Relaxed structures: Ti3Al

Hydrostatic pressure was applied to Ti3Al. The atoms and the lattice relaxed at each pressure.

Ti3Al (P63/mmc), at 1.5 GPa, relaxed in PBEsol (VASP):
{"group": "P6_3/mmc", "cell": {"a": 5.658, "c": 4.588}, "sites": [["Al", "2c", "1/3", "2/3", 0.25], ["Ti", "6h", 0.17, 0.34, 0.75]]}

Ti3Al (P63/mmc), at 1.5 GPa, relaxed in LDA (ABINIT):
{"group": "P6_3/mmc", "cell": {"a": 5.593, "c": 4.549}, "sites": [["Al", "2c", "1/3", "2/3", 0.25], ["Ti", "6h", 0.1701, 0.3402, 0.75]]}

Ti3Al (P63/mmc), at 3 GPa, relaxed in PBEsol (VASP):
{"group": "P6_3/mmc", "cell": {"a": 5.635, "c": 4.572}, "sites": [["Al", "2c", "1/3", "2/3", 0.25], ["Ti", "6h", 0.17, 0.34, 0.75]]}

Ti3Al (P63/mmc), at 3 GPa, relaxed in LDA (ABINIT):
{"group": "P6_3/mmc", "cell": {"a": 5.571, "c": 4.534}, "sites": [["Al", "2c", "1/3", "2/3", 0.25], ["Ti", "6h", 0.1701, 0.3401, 0.75]]}

Ti3Al (P63/mmc), at 4.5 GPa, relaxed in PBEsol (VASP):
{"group": "P6_3/mmc", "cell": {"a": 5.614, "c": 4.556}, "sites": [["Al", "2c", "1/3", "2/3", 0.25], ["Ti", "6h", 0.17, 0.3399, 0.75]]}

Ti3Al (P63/mmc), at 4.5 GPa, relaxed in LDA (ABINIT):
{"group": "P6_3/mmc", "cell": {"a": 5.55, "c": 4.52}, "sites": [["Al", "2c", "1/3", "2/3", 0.25], ["Ti", "6h", 0.17, 0.3401, 0.75]]}
